Relaxed structures: Cs3Sb

In Cs3Sb, every Sb atom was replaced by As or Bi. Each began in the structure of Cs3Sb, and the atoms and the lattice relaxed within its symmetry.

Cs3Sb (Fm-3m), unstable to distortion according to a learned potential, relaxed in r2SCAN (our DFT code):
{"group": "Fm-3m", "cell": {"a": 9.22}, "sites": [["Cs", "4b", 0, 0, 0.5], ["Cs", "8c", 0.25, 0.25, 0.25], ["Sb", "4a", 0, 0, 0]]}

Cs3Sb (Fm-3m), unstable to distortion according to a learned potential, relaxed in LDA (GPAW):
{"group": "Fm-3m", "cell": {"a": 8.822}, "sites": [["Cs", "4b", 0, 0, 0.5], ["Cs", "8c", 0.25, 0.25, 0.25], ["Sb", "4a", 0, 0, 0]]}

Cs3As (Fm-3m), unstable to distortion according to a learned potential, relaxed in r2SCAN (our DFT code):
{"group": "Fm-3m", "cell": {"a": 8.849}, "sites": [["As", "4a", 0, 0, 0], ["Cs", "4b", 0, 0, 0.5], ["Cs", "8c", 0.25, 0.25, 0.25]]}

Cs3As (Fm-3m), unstable to distortion according to a learned potential, relaxed in PBE (VASP):
{"group": "Fm-3m", "cell": {"a": 9.001}, "sites": [["As", "4a", 0, 0, 0], ["Cs", "4b", 0, 0, 0.5], ["Cs", "8c", 0.25, 0.25, 0.25]]}

Cs3As (Fm-3m), unstable to distortion according to a learned potential, relaxed in LDA (GPAW):
{"group": "Fm-3m", "cell": {"a": 8.494}, "sites": [["As", "4a", 0, 0, 0], ["Cs", "4b", 0, 0, 0.5], ["Cs", "8c", 0.25, 0.25, 0.25]]}

Cs3Bi (Fm-3m), held on the lattice of Cs3Sb, relaxed in r2SCAN (our DFT code):
{"group": "Fm-3m", "cell": {"a": 9.22}, "sites": [["Bi", "4a", 0, 0, 0], ["Cs", "4b", 0, 0, 0.5], ["Cs", "8c", 0.25, 0.25, 0.25]]}

Cs3Bi (Fm-3m), held on the lattice of Cs3Sb, relaxed in PBE (VASP):
{"group": "Fm-3m", "cell": {"a": 9.349}, "sites": [["Bi", "4a", 0, 0, 0], ["Cs", "4b", 0, 0, 0.5], ["Cs", "8c", 0.25, 0.25, 0.25]]}

Cs3Bi (Fm-3m), held on the lattice of Cs3Sb, relaxed in LDA (GPAW):
{"group": "Fm-3m", "cell": {"a": 8.822}, "sites": [["Bi", "4a", 0, 0, 0], ["Cs", "4b", 0, 0, 0.5], ["Cs", "8c", 0.25, 0.25, 0.25]]}
